Relaxed structures from a DFT study of Ge on C's site in Si2CN4 (Aea2)

They can include metastable forms and reference structures, such as a clean host or a free molecule. Learned potentials proposed many of the starting structures, and made any amorphous part.

A periodic cell (C11GeN48Si24), relaxed in r2SCAN:
84
Lattice="10.9346 0 0 5.4673 -6.963 -7.2743 5.4673 6.963 -7.2743" pbc="T T T"
C 16.399 0.001 -14.336
N 19.323 -1.209 -11.898
C 13.687 0.024 -11.888
C 19.119 -0.02 -11.894
N 13.496 1.216 -11.879
N 13.882 -1.164 -11.843
N 18.91 1.165 -11.837
Si 7.643 -4.141 -9.689
Si 13.141 -4.136 -9.701
Si 10.408 -2.826 -9.715
Si 15.846 -2.796 -9.718
Si 11.462 2.831 -9.714
Si 16.958 2.793 -9.719
Si 8.724 4.135 -9.702
Si 14.232 4.149 -9.686
N 10.708 -1.182 -9.461
N 16.108 -1.165 -9.452
C 10.937 0.003 -9.487
C 16.4 -0.002 -9.486
N 11.165 1.187 -9.456
N 16.691 1.162 -9.457
N 8.908 -3.232 -8.956
N 12.961 3.246 -8.957
N 11.635 -3.765 -8.947
N 17.098 -3.675 -8.947
N 14.359 -3.195 -8.942
N 7.511 3.188 -8.942
N 15.708 3.67 -8.946
N 10.232 3.769 -8.949
Si 11.479 -4.143 -7.276
Si 5.922 -3.959 -7.264
Si 8.733 -2.845 -7.287
Si 14.161 -2.753 -7.283
Si 7.71 2.748 -7.283
Si 13.135 2.846 -7.291
Si 15.95 3.947 -7.263
Si 10.388 4.143 -7.277
N 13.556 -1.184 -7.124
C 8.312 -0.025 -7.113
C 13.558 0.022 -7.12
N 8.319 1.18 -7.131
N 13.537 1.225 -7.064
N 11.098 -5.768 -7.028
N 8.325 -1.228 -7.041
N 10.764 5.771 -7.041
N 16.05 -5.393 -6.894
N 5.819 5.382 -6.881
N 7.486 -3.772 -6.538
N 13 -3.797 -6.528
N 10.245 -3.191 -6.527
N 15.716 -2.866 -6.526
N 6.154 2.853 -6.524
N 11.625 3.194 -6.528
N 8.868 3.794 -6.529
N 14.386 3.762 -6.536
Si 13.129 -4.165 -4.857
Si 7.645 -4.121 -4.86
Si 10.395 -2.816 -4.855
Si 11.474 2.823 -4.856
Si 14.227 4.123 -4.863
Si 8.737 4.166 -4.859
Si 4.908 -2.755 -4.817
Si 6.027 2.752 -4.813
N 10.781 -1.191 -4.604
C 10.938 0.003 -4.631
N 11.094 1.198 -4.591
C 5.464 0 -4.375
N 5.241 -1.181 -4.327
N 5.686 1.181 -4.316
N 6.131 -3.765 -4.117
N 11.613 -3.786 -4.113
N 3.404 -3.201 -4.101
N 8.869 -3.143 -4.102
N 7.531 3.199 -4.1
N 12.999 3.155 -4.103
N 4.805 3.767 -4.118
N 10.254 3.791 -4.113
N 2.916 -1.181 -2.211
C 2.665 -0.007 -2.179
C 8.276 0.009 -2.171
N 7.997 1.176 -2.215
N 2.359 1.162 -2.062
N 8.607 -1.153 -2.043
Ge 10.931 -0.008 -0.046

A periodic cell (C11GeN48Si24, charge +2), relaxed in r2SCAN:
84
Lattice="10.9346 0 0 5.4673 -6.963 -7.2743 5.4673 6.963 -7.2743" pbc="T T T"
C 16.35 0.03 -14.265
Ge 10.447 -0.263 -13.637
N 19.913 -0.886 -12.405
C 19.291 0.164 -12.06
N 13.837 -1.2 -11.84
C 13.658 -0.009 -11.821
N 18.841 1.224 -11.818
N 13.453 1.18 -11.738
Si 13.113 -4.183 -9.678
Si 7.684 -4.076 -9.731
Si 15.852 -2.869 -9.684
Si 10.403 -2.791 -9.67
Si 16.947 2.756 -9.733
Si 11.421 2.85 -9.677
Si 14.2 4.128 -9.679
Si 8.696 4.194 -9.676
N 16.748 1.091 -9.569
C 16.469 -0.077 -9.498
N 16.216 -1.252 -9.376
N 10.746 -1.159 -9.445
C 10.893 0.039 -9.434
N 11.022 1.236 -9.384
N 12.936 3.218 -8.952
N 15.672 3.582 -8.961
N 11.605 -3.776 -8.931
N 17.088 -3.843 -8.937
N 14.347 -3.239 -8.93
N 8.879 -3.146 -8.927
N 7.496 3.186 -8.943
N 10.217 3.844 -8.941
Si 5.948 -4.189 -7.258
Si 11.428 -4.126 -7.255
Si 14.165 -2.804 -7.285
Si 7.724 2.745 -7.29
Si 13.104 2.827 -7.293
Si 15.914 3.927 -7.321
Si 10.374 4.18 -7.263
Si 8.681 -2.861 -7.242
C 13.651 0.01 -7.074
N 8.166 1.135 -7.099
N 13.489 1.201 -7.061
N 5.84 5.378 -7.051
N 11.058 -5.74 -6.956
N 13.808 -1.186 -7.027
C 8.181 -0.071 -7.035
N 15.964 -5.579 -6.87
N 8.192 -1.271 -6.913
N 10.718 5.8 -6.947
N 14.382 3.74 -6.552
N 7.487 -3.911 -6.526
N 12.959 -3.761 -6.515
N 10.218 -3.14 -6.513
N 15.71 -3.109 -6.511
N 6.163 2.937 -6.509
N 11.615 3.222 -6.529
N 8.87 3.76 -6.509
Si 11.498 2.893 -4.852
Si 14.291 4.2 -4.919
Si 7.642 -4.164 -4.821
Si 13.071 -4.025 -4.841
Si 4.919 -2.814 -4.816
Si 10.348 -2.734 -4.845
Si 6.008 2.788 -4.791
Si 8.721 4.129 -4.836
N 5.303 -1.192 -4.607
N 10.693 -1.096 -4.606
C 5.446 0 -4.564
C 11.003 0.072 -4.603
N 5.585 1.192 -4.459
N 11.331 1.236 -4.549
N 6.12 -3.787 -4.087
N 11.578 -3.71 -4.099
N 3.399 -3.163 -4.085
N 8.835 -3.132 -4.099
N 7.511 3.163 -4.077
N 12.976 3.469 -4.097
N 4.807 3.826 -4.096
N 10.228 3.762 -4.087
N 2.652 1.26 -2.404
C 2.751 0.06 -2.314
N 2.871 -1.135 -2.198
N 7.928 1.124 -2.207
C 8.253 -0.032 -2.13
N 8.589 -1.19 -1.981

A periodic cell (C11GeN48Si24, charge -2), relaxed in r2SCAN:
84
Lattice="10.9346 0 0 5.4673 -6.963 -7.2743 5.4673 6.963 -7.2743" pbc="T T T"
C 16.406 -0.003 -14.349
Ge 21.021 0.05 -13.688
C 19.475 -0.036 -12.254
C 13.691 0.068 -11.907
N 13.521 1.26 -11.922
N 19.252 -1.24 -11.823
N 13.887 -1.12 -11.808
N 18.955 1.068 -11.833
Si 7.664 -4.126 -9.688
Si 13.155 -4.148 -9.717
Si 10.419 -2.84 -9.743
Si 15.871 -2.809 -9.696
Si 11.447 2.837 -9.74
Si 16.955 2.795 -9.702
Si 14.217 4.111 -9.691
Si 8.719 4.152 -9.723
C 10.941 -0.006 -9.575
N 11.065 1.195 -9.564
N 10.832 -1.207 -9.532
N 16.098 -1.164 -9.432
C 16.41 -0.002 -9.439
N 16.693 1.164 -9.36
N 11.64 -3.792 -8.96
N 8.918 -3.171 -8.958
N 12.957 3.162 -8.968
N 10.231 3.78 -8.954
N 17.108 -3.715 -8.935
N 14.368 -3.211 -8.948
N 7.51 3.22 -8.945
N 15.7 3.697 -8.949
Si 11.49 -4.155 -7.282
Si 8.789 -2.768 -7.29
Si 14.169 -2.824 -7.278
Si 7.693 2.841 -7.28
Si 13.099 2.778 -7.29
Si 10.397 4.149 -7.281
Si 5.969 -4.053 -7.225
Si 15.887 4.072 -7.242
N 11.021 -5.765 -7.057
N 13.51 -1.276 -7.098
N 8.534 -1.114 -7.069
C 13.462 -0.072 -7.116
C 8.409 0.082 -7.108
N 13.369 1.126 -7.081
N 8.326 1.283 -7.084
N 10.849 5.759 -7.051
N 5.469 5.571 -6.897
N 5.61 -5.538 -6.739
N 15.72 -2.907 -6.553
N 13.017 -3.879 -6.54
N 7.523 -3.613 -6.53
N 10.292 -3.167 -6.527
N 6.152 2.969 -6.545
N 11.588 3.153 -6.528
N 14.345 3.639 -6.533
N 8.866 3.877 -6.529
Si 13.179 -4.306 -4.853
Si 7.659 -4.073 -4.894
Si 4.888 -2.765 -4.85
Si 6.037 2.783 -4.853
Si 14.198 4.146 -4.879
Si 10.446 -2.845 -4.838
Si 11.463 2.817 -4.84
Si 8.741 4.215 -4.848
N 10.844 -1.216 -4.561
C 10.942 -0.013 -4.598
N 11.033 1.191 -4.58
C 5.476 0.003 -4.472
N 5.125 -1.146 -4.41
N 5.833 1.152 -4.447
N 11.64 -3.848 -4.113
N 6.163 -3.688 -4.115
N 3.405 -3.225 -4.109
N 8.907 -3.159 -4.105
N 12.987 3.128 -4.106
N 7.533 3.233 -4.106
N 4.78 3.696 -4.116
N 10.253 3.808 -4.105
N 2.916 -1.174 -2.215
C 2.727 0.016 -2.183
C 8.213 -0.021 -2.22
N 8.055 1.175 -2.234
N 8.362 -1.216 -2.149
N 2.564 1.209 -2.114

A periodic cell (C11GeN48Si24, charge -4), relaxed in r2SCAN:
84
Lattice="10.9346 0 0 5.4673 -6.963 -7.2743 5.4673 6.963 -7.2743" pbc="T T T"
C 16.421 -0.037 -14.334
Ge 12.227 -0.053 -14.242
C 13.391 0.023 -12.479
N 13.836 -1.068 -11.884
C 19.144 -0.025 -11.881
N 13.533 1.21 -11.918
N 19.301 -1.221 -11.85
N 18.953 1.168 -11.827
Si 7.644 -4.237 -9.651
Si 13.145 -4.146 -9.732
Si 10.404 -2.864 -9.736
Si 15.841 -2.789 -9.717
Si 11.435 2.82 -9.733
Si 16.924 2.83 -9.699
Si 14.192 4.108 -9.708
N 10.828 -1.228 -9.552
C 10.955 -0.027 -9.554
Si 8.682 4.29 -9.647
C 16.352 0.02 -9.47
N 11.067 1.173 -9.479
N 16.649 1.184 -9.468
N 16.079 -1.147 -9.388
N 11.63 -3.81 -8.953
N 17.084 -3.662 -8.965
N 8.9 -3.178 -8.976
N 14.336 -3.192 -8.953
N 7.49 3.187 -8.965
N 12.944 3.174 -8.951
N 10.219 3.76 -8.956
N 15.676 3.723 -8.945
Si 11.476 -4.178 -7.276
Si 5.986 -4.108 -7.265
Si 8.772 -2.79 -7.31
Si 14.176 -2.826 -7.282
Si 7.656 2.817 -7.295
Si 13.115 2.822 -7.276
Si 10.362 4.119 -7.29
Si 15.962 4.125 -7.236
N 13.598 -1.232 -7.083
N 8.664 -1.116 -7.123
C 13.548 -0.027 -7.092
C 8.44 0.063 -7.148
N 8.285 1.254 -7.122
N 11.104 -5.804 -7.03
N 13.472 1.175 -7.043
N 10.846 5.728 -7.031
N 5.638 -5.616 -6.842
N 5.676 5.501 -6.808
N 6.1 2.833 -6.56
N 12.99 -3.836 -6.52
N 7.49 -3.539 -6.531
N 10.267 -3.211 -6.53
N 15.691 -3.023 -6.542
N 11.588 3.153 -6.524
N 14.353 3.745 -6.538
N 8.847 3.816 -6.543
Si 7.632 -4.187 -4.926
Si 6.024 2.758 -4.856
Si 14.198 4.097 -4.866
Si 8.669 4.312 -4.878
Si 13.141 -4.154 -4.826
Si 4.893 -2.802 -4.849
Si 10.374 -2.842 -4.849
Si 11.434 2.843 -4.83
N 5.234 -1.171 -4.558
N 10.785 -1.201 -4.619
C 10.912 0 -4.622
N 11.023 1.202 -4.588
C 5.487 -0.002 -4.477
N 5.77 1.162 -4.331
N 11.607 -3.794 -4.109
N 6.133 -3.734 -4.106
N 8.858 -3.162 -4.116
N 3.381 -3.148 -4.078
N 7.514 3.222 -4.115
N 12.962 3.153 -4.095
N 4.767 3.7 -4.119
N 10.213 3.838 -4.125
N 8.338 -1.212 -2.167
C 8.214 -0.013 -2.211
N 8.072 1.186 -2.218
N 2.528 1.161 -2.084
N 2.941 -1.112 -2.033
C 2.403 -0.021 -1.527

A periodic cell (C11GeN48Si24, charge -3, atomic moments summing to 0.6 μB), relaxed in r2SCAN:
84
Lattice="10.9346 0 0 5.4673 -6.963 -7.2743 5.4673 6.963 -7.2743" pbc="T T T"
C 16.391 0.031 -14.328
Ge 20.679 0.046 -14.287
C 19.374 -0.033 -12.383
N 19.283 -1.231 -11.924
C 13.661 0.023 -11.883
N 18.986 1.087 -11.89
N 13.515 1.221 -11.854
N 13.838 -1.17 -11.827
Si 13.188 -4.252 -9.654
Si 7.681 -4.103 -9.694
Si 10.442 -2.821 -9.729
Si 15.878 -2.814 -9.699
Si 16.976 2.789 -9.707
Si 11.467 2.857 -9.733
Si 8.732 4.159 -9.724
Si 14.233 4.196 -9.662
N 10.817 -1.179 -9.486
N 16.108 -1.16 -9.485
C 10.928 0.022 -9.548
C 16.45 -0.008 -9.466
N 11.046 1.223 -9.543
N 16.776 1.145 -9.373
N 11.654 -3.769 -8.952
N 12.971 3.183 -8.972
N 15.718 3.651 -8.957
N 10.246 3.808 -8.952
N 17.136 -3.686 -8.94
N 8.934 -3.166 -8.95
N 14.383 -3.189 -8.95
N 7.536 3.212 -8.947
Si 11.507 -4.128 -7.282
Si 8.767 -2.808 -7.273
Si 14.22 -2.815 -7.279
Si 7.705 2.826 -7.281
Si 13.1 2.786 -7.306
Si 15.9 4.08 -7.26
Si 10.4 4.172 -7.275
Si 5.94 -4.101 -7.242
N 13.615 -1.253 -7.059
C 13.455 -0.064 -7.128
C 8.339 0.034 -7.093
N 13.229 1.115 -7.148
N 8.29 1.238 -7.1
N 11.036 -5.734 -7.013
N 8.413 -1.168 -7.028
N 10.781 5.797 -7.034
N 5.356 -5.534 -6.878
N 5.352 5.599 -6.882
N 13.03 -3.828 -6.539
N 7.53 -3.729 -6.533
N 10.293 -3.15 -6.522
N 15.773 -2.869 -6.545
N 6.185 3.006 -6.534
N 11.609 3.205 -6.525
N 14.385 3.551 -6.528
N 8.886 3.835 -6.517
Si 13.195 -4.277 -4.871
Si 7.678 -4.104 -4.868
Si 14.238 4.144 -4.914
Si 4.922 -2.761 -4.845
Si 10.442 -2.838 -4.829
Si 6.051 2.789 -4.842
Si 11.49 2.836 -4.845
Si 8.735 4.161 -4.83
N 10.858 -1.206 -4.569
C 10.967 -0.004 -4.609
N 11.087 1.198 -4.606
C 5.461 -0.003 -4.459
N 5.715 1.167 -4.521
N 5.184 -1.17 -4.326
N 11.659 -3.841 -4.119
N 6.171 -3.716 -4.12
N 3.427 -3.222 -4.109
N 8.914 -3.159 -4.095
N 7.559 3.153 -4.076
N 13.011 3.162 -4.107
N 4.807 3.736 -4.109
N 10.264 3.797 -4.105
N 2.885 -1.171 -2.222
C 2.724 0.024 -2.203
N 8.418 -1.179 -2.114
N 8.005 1.127 -2.066
N 2.577 1.22 -2.147
C 8.485 0.013 -1.644

A periodic cell (C11GeN48Si24, charge -1, atomic moments summing to 0.6 μB), relaxed in r2SCAN:
84
Lattice="10.9346 0 0 5.4673 -6.963 -7.2743 5.4673 6.963 -7.2743" pbc="T T T"
C 16.4 0 -14.328
N 19.294 -1.227 -11.891
C 13.669 0.034 -11.89
C 19.135 -0.034 -11.891
N 13.512 1.229 -11.891
N 13.858 -1.154 -11.812
N 18.941 1.154 -11.814
Si 13.141 -4.157 -9.702
Si 7.666 -4.109 -9.689
Si 10.416 -2.826 -9.719
Si 15.858 -2.81 -9.698
Si 11.454 2.828 -9.719
Si 16.946 2.81 -9.699
Si 14.206 4.111 -9.687
Si 8.728 4.158 -9.702
N 10.764 -1.191 -9.492
C 10.935 0.001 -9.522
C 16.403 0 -9.463
N 11.105 1.194 -9.485
N 16.099 -1.164 -9.433
N 16.706 1.164 -9.431
N 8.908 -3.163 -8.95
N 12.961 3.169 -8.951
N 11.635 -3.775 -8.944
N 17.111 -3.7 -8.939
N 14.365 -3.221 -8.941
N 7.504 3.224 -8.941
N 15.695 3.698 -8.938
N 10.234 3.777 -8.945
Si 11.48 -4.146 -7.27
Si 8.762 -2.79 -7.276
Si 14.177 -2.807 -7.277
Si 7.693 2.805 -7.278
Si 13.106 2.789 -7.278
Si 10.388 4.146 -7.27
Si 5.954 -4.036 -7.237
Si 15.915 4.031 -7.235
N 13.537 -1.25 -7.117
C 8.366 0.043 -7.102
C 13.501 -0.046 -7.103
N 8.333 1.247 -7.129
N 11.061 -5.765 -7.023
N 8.43 -1.156 -7.02
N 13.43 1.153 -7.034
N 10.802 5.766 -7.028
N 5.421 -5.511 -6.752
N 5.506 5.507 -6.745
N 13.01 -3.844 -6.524
N 7.514 -3.683 -6.527
N 10.273 -3.167 -6.52
N 15.726 -2.906 -6.537
N 6.145 2.901 -6.536
N 11.597 3.168 -6.52
N 14.355 3.677 -6.526
N 8.859 3.842 -6.523
Si 7.651 -4.112 -4.877
Si 14.221 4.113 -4.878
Si 13.144 -4.186 -4.846
Si 4.913 -2.769 -4.835
Si 10.407 -2.823 -4.838
Si 6.022 2.767 -4.833
Si 11.461 2.826 -4.837
Si 8.725 4.186 -4.845
N 10.786 -1.195 -4.567
C 10.935 0.002 -4.591
N 11.082 1.199 -4.557
N 5.235 -1.179 -4.378
C 5.467 0 -4.421
N 5.7 1.179 -4.366
N 11.625 -3.8 -4.103
N 6.148 -3.741 -4.108
N 3.409 -3.197 -4.098
N 8.887 -3.173 -4.098
N 7.526 3.197 -4.098
N 12.982 3.177 -4.099
N 4.788 3.742 -4.108
N 10.244 3.804 -4.103
N 2.945 -1.16 -2.197
C 2.764 0.031 -2.209
C 8.175 -0.029 -2.204
N 2.581 1.223 -2.155
N 7.986 1.161 -2.199
N 8.366 -1.219 -2.145
Ge 10.948 -0.004 -0.432

A periodic cell (C11GeN48Si24, charge +1, atomic moments summing to 0.7 μB), relaxed in r2SCAN:
84
Lattice="10.9346 0 0 5.4673 -6.963 -7.2743 5.4673 6.963 -7.2743" pbc="T T T"
C 16.35 0.033 -14.276
Ge 10.453 -0.261 -13.666
N 19.899 -0.895 -12.409
C 19.286 0.156 -12.064
N 13.831 -1.205 -11.834
C 13.66 -0.012 -11.82
N 18.838 1.219 -11.821
N 13.469 1.179 -11.744
Si 13.118 -4.179 -9.679
Si 7.678 -4.083 -9.725
Si 15.856 -2.869 -9.684
Si 10.404 -2.796 -9.68
Si 16.948 2.758 -9.733
Si 11.422 2.855 -9.688
Si 14.206 4.129 -9.68
Si 8.692 4.188 -9.679
N 16.732 1.097 -9.589
N 10.742 -1.159 -9.454
C 16.463 -0.074 -9.511
N 16.223 -1.249 -9.391
C 10.895 0.039 -9.445
N 11.031 1.235 -9.397
N 12.937 3.222 -8.955
N 15.677 3.587 -8.955
N 11.611 -3.767 -8.931
N 17.082 -3.846 -8.934
N 14.349 -3.23 -8.932
N 8.881 -3.15 -8.932
N 7.5 3.172 -8.944
N 10.216 3.842 -8.943
Si 11.436 -4.119 -7.256
Si 14.182 -2.788 -7.281
Si 7.713 2.727 -7.284
Si 13.106 2.832 -7.294
Si 15.94 3.909 -7.304
Si 10.367 4.179 -7.264
Si 5.929 -4.163 -7.243
Si 8.681 -2.859 -7.247
C 13.617 0.014 -7.084
N 8.231 1.131 -7.119
N 13.475 1.209 -7.063
N 5.833 5.381 -7.072
N 11.067 -5.738 -6.969
N 13.749 -1.183 -7.049
C 8.208 -0.072 -7.047
N 10.708 5.804 -6.959
N 8.188 -1.274 -6.921
N 15.966 -5.571 -6.848
N 14.388 3.737 -6.554
N 7.488 -3.907 -6.527
N 12.969 -3.763 -6.52
N 10.22 -3.142 -6.514
N 15.726 -3.042 -6.523
N 6.154 2.878 -6.512
N 11.617 3.234 -6.529
N 8.863 3.761 -6.513
Si 11.498 2.896 -4.854
Si 14.294 4.2 -4.922
Si 7.642 -4.167 -4.824
Si 13.081 -4.03 -4.847
Si 4.923 -2.789 -4.825
Si 10.352 -2.738 -4.846
Si 6.006 2.755 -4.796
Si 8.716 4.127 -4.84
N 10.695 -1.097 -4.614
C 11.006 0.07 -4.615
N 11.333 1.234 -4.566
N 5.299 -1.189 -4.492
C 5.437 0.004 -4.462
N 5.568 1.197 -4.351
N 6.117 -3.791 -4.098
N 11.587 -3.708 -4.102
N 3.404 -3.168 -4.088
N 8.84 -3.136 -4.101
N 7.514 3.153 -4.081
N 12.978 3.465 -4.096
N 4.813 3.825 -4.105
N 10.227 3.76 -4.088
N 2.649 1.253 -2.396
C 2.737 0.052 -2.311
N 2.838 -1.146 -2.198
N 7.947 1.135 -2.182
C 8.253 -0.028 -2.13
N 8.577 -1.19 -1.998

A periodic cell (C11GeN48Si24, charge +2), relaxed in r2SCAN:
84
Lattice="10.9346 0 0 5.4673 -6.963 -7.2743 5.4673 6.963 -7.2743" pbc="T T T"
C 16.427 -0.032 -14.359
C 13.72 0.004 -11.869
N 19.057 1.163 -11.928
N 13.897 -1.187 -11.844
C 19.085 -0.039 -11.844
N 13.559 1.2 -11.839
N 19.109 -1.241 -11.7
Si 7.663 -4.312 -9.7
Si 13.097 -4.098 -9.679
Si 10.345 -2.81 -9.661
Si 15.794 -2.781 -9.732
Si 16.93 2.745 -9.689
Si 11.542 2.757 -9.661
Si 8.783 3.957 -9.658
Si 14.264 4.209 -9.69
C 16.537 -0.103 -9.412
C 10.933 -0.035 -9.386
N 11.372 1.09 -9.404
N 16.615 1.091 -9.439
N 16.484 -1.319 -9.316
N 10.493 -1.162 -9.312
N 16.986 -3.939 -8.922
N 11.597 -3.727 -8.922
N 8.847 -3.382 -8.909
N 14.317 -3.098 -8.933
N 7.504 3.125 -8.914
N 13.002 3.318 -8.926
N 10.263 3.618 -8.901
N 15.735 3.719 -8.942
N 16.22 -5.05 -8.138
Si 11.472 -4.165 -7.262
Si 8.73 -2.878 -7.251
Si 13.227 2.935 -7.258
Si 10.433 4.094 -7.253
Si 15.972 4.241 -7.306
N 5.746 5.822 -7.262
Si 14.125 -2.694 -7.25
Si 7.664 2.768 -7.223
Si 5.944 -3.827 -7.136
N 8.273 -1.273 -7.069
C 13.693 0.119 -7.054
N 10.775 5.74 -7.107
N 11.131 -5.8 -7.029
N 13.691 -1.091 -7.026
C 8.151 -0.068 -7.048
N 8.008 1.127 -6.979
N 13.695 1.324 -7.025
N 7.48 -3.823 -6.478
N 12.983 -3.753 -6.511
N 10.227 -3.234 -6.504
N 6.156 3.19 -6.492
N 11.685 3.182 -6.49
N 8.911 3.734 -6.511
N 14.418 3.956 -6.515
N 15.671 -2.942 -6.425
Si 13.142 -4.185 -4.851
Si 8.731 4.138 -4.853
Si 7.68 -4.152 -4.781
Si 10.426 -2.856 -4.838
Si 11.471 2.768 -4.845
Si 5.978 2.852 -4.821
Si 14.191 4.173 -4.815
Si 4.934 -2.742 -4.712
N 10.911 -1.245 -4.615
C 10.96 -0.041 -4.628
C 5.446 0.04 -4.458
N 5.547 1.238 -4.518
N 11.022 1.166 -4.537
N 5.332 -1.159 -4.317
N 11.62 -3.864 -4.091
N 6.145 -3.813 -4.073
N 3.412 -3.217 -4.063
N 8.889 -3.132 -4.093
N 13.014 3.049 -4.074
N 7.501 3.205 -4.08
N 4.772 3.841 -4.068
N 10.253 3.761 -4.097
N 8.732 -1.058 -2.173
C 2.715 -0.177 -2.153
C 8.271 0.07 -2.19
N 3.133 -1.272 -2.142
N 7.906 1.213 -2.133
N 2.054 0.895 -2.006
Ge 11.319 0.202 -1.014

A periodic cell (C11GeN48Si24, charge -1, atomic moments summing to 0.6 μB), relaxed in r2SCAN:
84
Lattice="10.9346 0 0 5.4673 -6.963 -7.2743 5.4673 6.963 -7.2743" pbc="T T T"
C 16.405 -0.024 -14.34
N 19.315 -1.265 -11.896
C 19.119 -0.077 -11.886
C 13.699 0.057 -11.907
N 13.548 1.251 -11.933
N 13.897 -1.13 -11.799
N 18.895 1.106 -11.807
Si 13.153 -4.163 -9.719
Si 7.672 -4.14 -9.691
Si 10.43 -2.863 -9.741
Si 15.872 -2.83 -9.7
Si 11.442 2.804 -9.734
Si 16.923 2.804 -9.699
Si 8.717 4.123 -9.712
Si 14.179 4.104 -9.691
N 10.833 -1.232 -9.55
C 10.941 -0.031 -9.573
C 16.394 -0.013 -9.454
N 11.049 1.17 -9.538
N 16.19 -1.199 -9.42
N 16.602 1.171 -9.423
N 11.643 -3.811 -8.952
N 8.92 -3.184 -8.967
N 12.952 3.124 -8.962
N 15.682 3.724 -8.951
N 10.224 3.751 -8.951
N 17.108 -3.749 -8.946
N 14.37 -3.226 -8.947
N 7.49 3.196 -8.944
Si 11.483 -4.176 -7.279
Si 8.798 -2.775 -7.298
Si 14.174 -2.843 -7.278
Si 7.684 2.815 -7.274
Si 13.091 2.755 -7.288
Si 10.384 4.128 -7.28
Si 5.993 -4.044 -7.235
Si 15.899 4.017 -7.243
N 13.542 -1.287 -7.077
N 8.57 -1.12 -7.104
C 13.488 -0.083 -7.087
C 8.426 0.072 -7.113
N 8.334 1.271 -7.07
N 11.039 -5.787 -7.03
N 13.399 1.115 -7.04
N 10.84 5.739 -7.047
N 5.646 -5.554 -6.675
N 5.513 5.487 -6.745
N 13.015 -3.896 -6.53
N 7.526 -3.599 -6.523
N 10.29 -3.186 -6.524
N 15.719 -2.964 -6.546
N 6.13 2.89 -6.55
N 11.583 3.139 -6.525
N 14.342 3.643 -6.538
N 8.848 3.867 -6.53
Si 7.655 -4.092 -4.89
Si 14.217 4.07 -4.886
Si 13.13 -4.228 -4.846
Si 4.896 -2.792 -4.849
Si 10.413 -2.836 -4.842
Si 6.038 2.74 -4.849
Si 11.454 2.807 -4.84
Si 8.73 4.206 -4.847
N 10.805 -1.213 -4.565
C 10.933 -0.014 -4.59
N 11.062 1.184 -4.553
C 5.47 -0.021 -4.455
N 5.131 -1.175 -4.436
N 5.806 1.132 -4.386
N 11.619 -3.82 -4.105
N 6.154 -3.723 -4.112
N 3.407 -3.253 -4.103
N 8.889 -3.165 -4.101
N 12.977 3.148 -4.101
N 7.525 3.22 -4.107
N 4.779 3.675 -4.12
N 10.247 3.796 -4.108
N 2.914 -1.198 -2.209
N 8.266 -1.24 -2.156
C 2.753 -0.003 -2.213
C 8.163 -0.038 -2.224
N 2.592 1.191 -2.163
N 8.056 1.163 -2.228
Ge 10.806 0.004 -0.383

A periodic cell (C11GeN48Si24, charge -1, atomic moments summing to 0.7 μB), relaxed in r2SCAN:
84
Lattice="10.9346 0 0 5.4673 -6.963 -7.2743 5.4673 6.963 -7.2743" pbc="T T T"
Ge 11.594 -0.109 -14.366
C 16.38 0.011 -14.342
N 19.213 -1.295 -11.931
C 19.085 -0.098 -11.908
C 13.7 0.073 -11.859
N 13.51 1.263 -11.855
N 13.89 -1.118 -11.8
N 18.909 1.093 -11.797
Si 7.671 -4.115 -9.686
Si 13.148 -4.146 -9.709
Si 10.419 -2.823 -9.734
Si 15.868 -2.812 -9.69
Si 11.437 2.848 -9.743
Si 16.936 2.811 -9.692
Si 14.197 4.133 -9.685
Si 8.717 4.152 -9.731
C 10.918 0.016 -9.583
N 11.021 1.218 -9.568
N 10.811 -1.186 -9.547
N 16.135 -1.169 -9.428
C 16.405 0.003 -9.437
N 16.671 1.176 -9.38
N 11.636 -3.773 -8.952
N 8.909 -3.141 -8.959
N 12.946 3.166 -8.969
N 10.224 3.8 -8.957
N 17.116 -3.712 -8.937
N 14.365 -3.208 -8.943
N 7.502 3.228 -8.948
N 15.69 3.718 -8.941
Si 11.472 -4.15 -7.28
Si 14.176 -2.852 -7.268
Si 8.776 -2.765 -7.283
Si 13.052 2.731 -7.305
Si 7.694 2.841 -7.282
Si 10.387 4.163 -7.281
Si 5.976 -4.054 -7.236
N 13.238 1.068 -7.167
Si 15.835 4.025 -7.23
C 13.414 -0.117 -7.116
C 8.362 0.072 -7.089
N 8.304 1.276 -7.086
N 10.98 -5.749 -7.039
N 13.535 -1.311 -7.016
N 8.448 -1.128 -7.035
N 10.836 5.772 -7.04
N 5.382 -5.517 -6.795
N 15.947 5.575 -6.718
N 15.731 -2.94 -6.551
N 13.011 -3.909 -6.532
N 7.535 -3.671 -6.533
N 10.29 -3.139 -6.526
N 6.158 3.006 -6.544
N 11.569 3.16 -6.525
N 14.33 3.515 -6.514
N 8.856 3.886 -6.527
Si 7.663 -4.072 -4.876
Si 4.894 -2.767 -4.856
Si 6.034 2.787 -4.85
Si 14.198 4.055 -4.896
Si 13.137 -4.245 -4.849
Si 10.426 -2.821 -4.837
Si 11.443 2.817 -4.839
Si 8.736 4.213 -4.841
C 10.932 -0.004 -4.584
N 11.02 1.199 -4.565
N 10.841 -1.206 -4.539
C 5.458 0.006 -4.494
N 5.8 1.159 -4.475
N 5.115 -1.147 -4.43
N 11.62 -3.831 -4.105
N 6.159 -3.687 -4.12
N 3.41 -3.251 -4.113
N 8.897 -3.143 -4.1
N 12.967 3.131 -4.097
N 7.524 3.237 -4.101
N 4.769 3.707 -4.112
N 10.247 3.815 -4.1
N 2.899 -1.167 -2.287
C 2.763 0.03 -2.246
C 8.192 -0.012 -2.199
N 8.021 1.181 -2.22
N 8.344 -1.207 -2.143
N 2.623 1.225 -2.145
